Tetragonal CrOsO6 from first principles

This crystal was modelled from WMoO6 (P4212; itself made from WO3 by substitution) by replacing W by Te, then replacing Te by Cr, then replacing Mo by Os.

We optimised the atoms and lattice with plane-wave r2SCAN in VASP, keeping the symmetry. For comparison we relaxed it with PBEsol (VASP) and the machine-learned potential PET-OMat-S.

Computing times, on virtual CPUs of a shared Intel Xeon server
Method | k-points | One run
r2SCAN (VASP) | 6×6×4 | not given
r2SCAN (GPAW) | 6×6×4 | 6.9 min on 8 CPUs
PBEsol (VASP) | 6×6×4 | not given
r2SCAN+rVV10 (VASP) | 6×6×4 | not given
PET-OMat-S | n/a | under 1 s on 1 CPU
One run is the wall time to compute the 16-atom cell from scratch, at fixed geometry with those k-points, plus any analysis of its bands, orbitals and charges, which differs between methods.

A machine-learned potential finds that this structure, once disturbed, distorts and gains at least 6 meV per atom. The properties listed below are for a state with no moment on Cr. The density of states is a broadened average over interpolated bands, and can be 20% or more from the value at the Fermi level itself.

data_CrOsO6
_symmetry_space_group_name_H-M 'P4/mbm'
_symmetry_Int_Tables_number 127
_cell_length_a 5.091
_cell_length_b 5.091
_cell_length_c 7.337
_cell_angle_alpha 90
_cell_angle_beta 90
_cell_angle_gamma 90
loop_
_atom_site_label
_atom_site_fract_x
_atom_site_fract_y
_atom_site_fract_z
O1 0.284 0.216 0.5
O2 0.3188 0.1812 0
O3 0 0 0.2476
Os1 0 0 0
Cr1 0 0 0.5

Method | Formation energy (eV/atom) | Volume per atom (Å³) | Density of states within 0.4 eV of E_F (states/eV per atom)
r2SCAN | −1.136 | 11.89 | 0.42
PBEsol | −1.221 | 11.87 | 0.46
PET-OMat-S | n/a | 12.84 | n/a

It has no band gap in r2SCAN, and the states at the Fermi level are mainly O p, Cr d and Os d.

At 0 K, PET-OMat-S finds it unstable, with imaginary vibration at the zone centre (down to 51i cm⁻¹).